Computed properties of Cs2AsGeH (P21/m)

This crystal was modelled from Rb2SbSnH (P21/m) by replacing Sb by As, then replacing Sn by Ge, then replacing Rb by Cs.

The geometry is from r2SCAN+rVV10 (VASP, 520 eV cutoff) under symmetry constraints. Single-point runs followed with the hybrid HSE06 (VASP) and mBEEF (VASP). Values from rev-vdW-DF2 (VASP) follow a separate relaxation.

Computing times, on virtual CPUs of a shared Intel Xeon server
Method | k-points | One run
r2SCAN+rVV10 (VASP) | 5×9×3 | 4 min on 12 CPUs
rev-vdW-DF2 (VASP) | 5×9×3 | 2.9 min on 8 CPUs
mBEEF (VASP) | 5×9×3 | 6.8 min on 4 CPUs
HSE06 (VASP) | 3×5×2 | 10 min on 16 CPUs
One run is the wall time to compute the 10-atom cell from scratch, at fixed geometry with those k-points, plus any analysis of its bands, orbitals and charges, which differs between methods.

mBEEF is a meta-GGA that was fitted to molecules, solids and adsorption together. mBEEF typically makes a semiconductor's gap 0.5 eV too narrow.

The crystal is monoclinic (P21/m). Its primitive cell in extended XYZ format, in Å:
10
Lattice="6.901 0 0.1175 0 4.0353 0 -2.1204 0 11.0255" pbc="T T T"
H 2.745 3.026 2.482
H 2.036 1.009 8.661
Cs 0.566 3.026 4.588
Cs 4.214 1.009 6.555
Cs 2.976 3.026 10.428
Cs 1.805 1.009 0.715
Ge 4.078 3.026 3.427
Ge 0.702 1.009 7.716
As -0.486 3.026 8.742
As 5.267 1.009 2.4

Ge has 2 As at 2.56 and 1 H at 1.63 Å.

Property | Method and value
Band gap (eV) | r2SCAN+rVV10 gives 0.55, HSE06 gives 0.94, rev-vdW-DF2 gives 0.24, mBEEF gives 0.83
Formation energy (eV/atom) | r2SCAN+rVV10 gives −0.416, rev-vdW-DF2 gives −0.343
Volume per atom (Å³) | r2SCAN+rVV10 gives 30.80, rev-vdW-DF2 gives 31.20
Harmonic-mean electron mass (m_e) | r2SCAN+rVV10 gives 0.236

In r2SCAN+rVV10 the gap is nearly direct; the valence edge is mainly As p and Ge p.